Computed properties of NiY2HfO6 (R-3)

NiY2HfO6 was modelled from MgY2GeO6 (R-3) by replacing Mg by Ni, then replacing Ge by Hf.

We optimised the atoms and lattice with plane-wave HSE06 in our DFT code, keeping the symmetry. For comparison we relaxed it with r2SCAN (our DFT code).

Computing times, on virtual CPUs of a shared Intel Xeon server
Method | k-points | One run
HSE06 (our DFT code) | 3×3×3 | 2.2 min on 1 CPU
r2SCAN (our DFT code) | 6×6×6 | 2.6 min on 1 CPU
r2SCAN+rVV10 (our DFT code) | 6×6×6 | 95 s on 1 CPU
TASK (VASP) | 6×6×6 | not given
PBEsol0 (our DFT code) | 3×3×3 | 2.4 min on 1 CPU
PBEsol+DMFT (w2dynamics) | 8×8×8 | not given
One run is the wall time to compute the 10-atom cell from scratch, at fixed geometry with those k-points, plus any analysis of its bands, orbitals and charges, which differs between methods. Semilocal runs correct the energies, forces and stresses of HSE06 (our DFT code) and PBEsol0 (our DFT code) for a coarse k-mesh, and a single run's time leaves them out. DMFT's k-points and times are for primitive cells, which can have fewer atoms, and one run covers its bands and all the iterations of its loop.

The HSE06 k-mesh is coarse, which can put its gap about 0.05 eV off. Bulk NiY2HfO6 was computed with parallel spins. At its relaxed geometry under PBEsol, the lower of two antiparallel starts ends within 15 meV per magnetic atom, so the true order is left open.

The crystal is trigonal (R-3). Its primitive cell in JSON:
{"lattice_angstrom": [[2.7735, 1.6013, 4.7754], [-2.7735, 1.6013, 4.7754], [0.0, -3.2026, 4.7754]], "species": ["O", "O", "O", "O", "O", "O", "Ni", "Hf", "Y", "Y"], "fractional": [[0.2788, 0.637, 0.8562], [0.7212, 0.363, 0.1438], [0.8562, 0.2788, 0.637], [0.1438, 0.7212, 0.363], [0.637, 0.8562, 0.2788], [0.363, 0.1438, 0.7212], [0.0, 0.0, 0.0], [0.5, 0.5, 0.5], [0.2817, 0.2817, 0.2817], [0.7183, 0.7183, 0.7183]]}

Property | Method and value
Band gap (eV) | HSE06 gives 5.16, r2SCAN gives 2.98
Formation energy (eV/atom) | HSE06 gives −3.150, r2SCAN gives −3.205
Spin moment per atom (μB) | HSE06 gives 0.20, r2SCAN gives 0.20
Volume per atom (Å³) | HSE06 gives 12.73, r2SCAN gives 12.60

LDA in the program VASP disagrees on the band gap, giving 0.99 eV. Local-orbital vdW-DF-cx in the program SIESTA disagrees on the band gap, giving 1.28 eV. Dynamical mean-field theory (PBEsol+DMFT in w2dynamics; U = 8.9 eV and J = 0.93 eV on Ni d; a static U of 8 eV on O p) describes the paramagnet at 600 K. Such results depend on U and J, and a gap is typically 0.6 eV off. The paramagnet is an insulator, whose states are 70% Ni d just below the gap and 16% just above. It has a gap of about 4.7 eV and unscreened d moments of up to 1.9 μB.

At 0 K, HSE06 finds no imaginary vibration at the zone centre.